Relaxed structures: HfGeO4

One point defect at a time was put into HfGeO4: O vacancy (next to 1 Ge and 2 Hf); Hf vacancy; H interstitial. The perfect cell has 24 atoms. Its lattice was held, and the atoms relaxed.

A neutral O vacancy (next to 1 Ge and 2 Hf) in HfGeO4 (Cmmm), 24-atom cell, relaxed in PBE:
{"group": "Imm2", "cell": {"a": 6.716, "b": 12.309, "c": 6.58}, "sites": [["Ge", "2a", 0, 0, 0.9917], ["Ge", "2b", 0, 0.5, 0.0818], ["Ge", "4d", 0, 0.2512, 0.9997], ["Hf", "4d", 0, 0.1239, 0.4899], ["Hf", "4d", 0, 0.3707, 0.5137], ["O", "2a", 0, 0, 0.2834], ["O", "2a", 0, 0, 0.7012], ["O", "2b", 0, 0.5, 0.6826], ["O", "4d", 0, 0.2493, 0.707], ["O", "4d", 0, 0.2505, 0.2873], ["O", "8e", 0.1856, 0.1231, 0.9917], ["O", "8e", 0.1867, 0.3705, 0.0015]]}

A neutral Hf vacancy in HfGeO4 (Cmmm), 24-atom cell, spin-polarized, relaxed in PBE:
{"group": "Immm", "cell": {"a": 6.58, "b": 6.716, "c": 12.309}, "sites": [["Ge", "4i", 0, 0, 0.1206], ["Ge", "4i", 0, 0, 0.3684], ["Hf", "2d", 0, 0.5, 0], ["Hf", "4j", 0, 0.5, 0.2675], ["O", "4g", 0, 0.1868, 0], ["O", "4h", 0, 0.163, 0.5], ["O", "8l", 0, 0.1869, 0.2522], ["O", "8m", 0.2078, 0.5, 0.1279], ["O", "8m", 0.2275, 0.5, 0.3713]]}

A neutral H interstitial in HfGeO4 (Cmmm), 24-atom cell, relaxed in PBE:
25
Lattice="-4.6528 0 -4.653 4.7491 0 -4.7489 0.0482 -6.1544 -4.7009" pbc="T T T"
O -1.166 -6.081 -10.786
O 0.994 -4.554 -10.175
Ge -4.486 -6.065 -9.371
Ge 0.184 -2.892 -9.439
H -1.649 -4.554 -9.225
O -0.907 -4.554 -8.573
O 3.987 -4.554 -8.637
O -0.716 -1.42 -8.568
O -3.189 -6.067 -7.959
O 1.459 -6.098 -8.038
O -3.189 -3.041 -7.959
O 1.459 -3.01 -8.038
Hf 2.505 -4.554 -7.173
Hf -2.176 -1.477 -7.065
Hf 2.525 -1.477 -7.113
Hf -2.316 -4.554 -6.826
O -1.183 -6.089 -6.091
O -1.183 -3.019 -6.091
O 3.487 -3.027 -6.133
O 1.1 -4.554 -5.551
O 1.049 -1.519 -5.577
O -3.652 -1.435 -5.529
Ge 0.167 -3.044 -4.718
Ge 0.136 -0.062 -4.738
O -0.764 -1.535 -3.867
